Relaxed structures: TiSn2S5Se

In TiSn2S5Se, every Sn atom was replaced by Zr or Hf. Each began in the structure of TiSn2S5Se, and the atoms and the lattice relaxed within its symmetry.

TiSn2S5Se (Cm), relaxed in HSE06+D3 (VASP):
{"group": "Cm", "cell": {"a": 13.746, "b": 3.59, "c": 8.672, "beta": 106.47}, "sites": [["S", "2a", 0.0228, 0.5, 0.8086], ["S", "2a", 0.1942, 0, 0.1511], ["S", "2a", 0.3091, 0.5, 0.8621], ["S", "2a", 0.3524, 0.5, 0.4707], ["S", "2a", 0.4861, 0, 0.1992], ["Se", "2a", 0.1333, 0, 0.5148], ["Sn", "2a", 0.3293, 0, 0.6662], ["Sn", "2a", 0.5, 0.5, 0.0024], ["Ti", "2a", 0.173, 0.5, 0.3248]]}

TiSn2S5Se (Cm), relaxed in rev-vdW-DF2 (VASP):
{"group": "Cm", "cell": {"a": 13.414, "b": 3.625, "c": 8.564, "beta": 104.01}, "sites": [["S", "2a", 0.0252, 0.5, 0.8045], ["S", "2a", 0.1988, 0, 0.1457], ["S", "2a", 0.3023, 0.5, 0.8686], ["S", "2a", 0.357, 0.5, 0.4663], ["S", "2a", 0.4851, 0, 0.2077], ["Se", "2a", 0.1292, 0, 0.5147], ["Sn", "2a", 0.3265, 0, 0.6672], ["Sn", "2a", 0.4972, 0.5, 0.0038], ["Ti", "2a", 0.1788, 0.5, 0.3215]]}

TiSn2S5Se (Cm), relaxed in r2SCAN+D3(BJ) (VASP):
{"group": "Cm", "cell": {"a": 13.496, "b": 3.606, "c": 8.589, "beta": 105.0}, "sites": [["S", "2a", 0.0251, 0.5, 0.8064], ["S", "2a", 0.1958, 0, 0.1482], ["S", "2a", 0.3063, 0.5, 0.8645], ["S", "2a", 0.355, 0.5, 0.4683], ["S", "2a", 0.4834, 0, 0.2015], ["Se", "2a", 0.1314, 0, 0.5173], ["Sn", "2a", 0.3294, 0, 0.6664], ["Sn", "2a", 0.4996, 0.5, 0.0028], ["Ti", "2a", 0.1739, 0.5, 0.3246]]}

TiZr2S5Se (Cm), relaxed in HSE06+D3 (VASP):
{"group": "Cm", "cell": {"a": 13.543, "b": 3.599, "c": 8.657, "beta": 106.64}, "sites": [["S", "2a", 0.0264, 0.5, 0.8054], ["S", "2a", 0.1948, 0, 0.1573], ["S", "2a", 0.3106, 0.5, 0.8604], ["S", "2a", 0.3498, 0.5, 0.4662], ["S", "2a", 0.483, 0, 0.1958], ["Se", "2a", 0.1308, 0, 0.5188], ["Ti", "2a", 0.1673, 0.5, 0.3295], ["Zr", "2a", 0.005, 0, 0.0019], ["Zr", "2a", 0.3323, 0, 0.6646]]}

TiZr2S5Se (Cm), relaxed in rev-vdW-DF2 (VASP):
{"group": "Cm", "cell": {"a": 13.21, "b": 3.598, "c": 8.517, "beta": 105.02}, "sites": [["S", "2a", 0.0297, 0.5, 0.8024], ["S", "2a", 0.1982, 0, 0.1517], ["S", "2a", 0.3061, 0.5, 0.8641], ["S", "2a", 0.3544, 0.5, 0.4627], ["S", "2a", 0.4789, 0, 0.2004], ["Se", "2a", 0.1273, 0, 0.5229], ["Ti", "2a", 0.1686, 0.5, 0.3283], ["Zr", "2a", 0.0042, 0, 0.0028], ["Zr", "2a", 0.3324, 0, 0.6646]]}

TiHf2S5Se (Cm), relaxed in HSE06+D3 (VASP):
{"group": "Cm", "cell": {"a": 13.545, "b": 3.568, "c": 8.628, "beta": 107.19}, "sites": [["Hf", "2a", 0.0041, 0, 0.0019], ["Hf", "2a", 0.3333, 0, 0.6651], ["S", "2a", 0.0258, 0.5, 0.8068], ["S", "2a", 0.1935, 0, 0.1546], ["S", "2a", 0.3111, 0.5, 0.8592], ["S", "2a", 0.3508, 0.5, 0.4684], ["S", "2a", 0.482, 0, 0.1939], ["Se", "2a", 0.1321, 0, 0.5206], ["Ti", "2a", 0.1673, 0.5, 0.3295]]}

TiHf2S5Se (Cm), relaxed in rev-vdW-DF2 (VASP):
{"group": "Cm", "cell": {"a": 13.21, "b": 3.571, "c": 8.494, "beta": 105.54}, "sites": [["Hf", "2a", 0.0038, 0, 0.003], ["Hf", "2a", 0.3333, 0, 0.6654], ["S", "2a", 0.029, 0.5, 0.8037], ["S", "2a", 0.1969, 0, 0.1492], ["S", "2a", 0.3068, 0.5, 0.8628], ["S", "2a", 0.3552, 0.5, 0.4653], ["S", "2a", 0.4779, 0, 0.1979], ["Se", "2a", 0.1285, 0, 0.5242], ["Ti", "2a", 0.1687, 0.5, 0.3287]]}

TiHf2S5Se (Cm), relaxed in r2SCAN+D3(BJ) (VASP):
{"group": "Cm", "cell": {"a": 13.279, "b": 3.578, "c": 8.531, "beta": 105.72}, "sites": [["Hf", "2a", 0.0037, 0, 0.0026], ["Hf", "2a", 0.3335, 0, 0.6654], ["S", "2a", 0.0276, 0.5, 0.8055], ["S", "2a", 0.1952, 0, 0.1506], ["S", "2a", 0.3087, 0.5, 0.861], ["S", "2a", 0.3536, 0.5, 0.4671], ["S", "2a", 0.4793, 0, 0.1958], ["Se", "2a", 0.1305, 0, 0.523], ["Ti", "2a", 0.168, 0.5, 0.329]]}
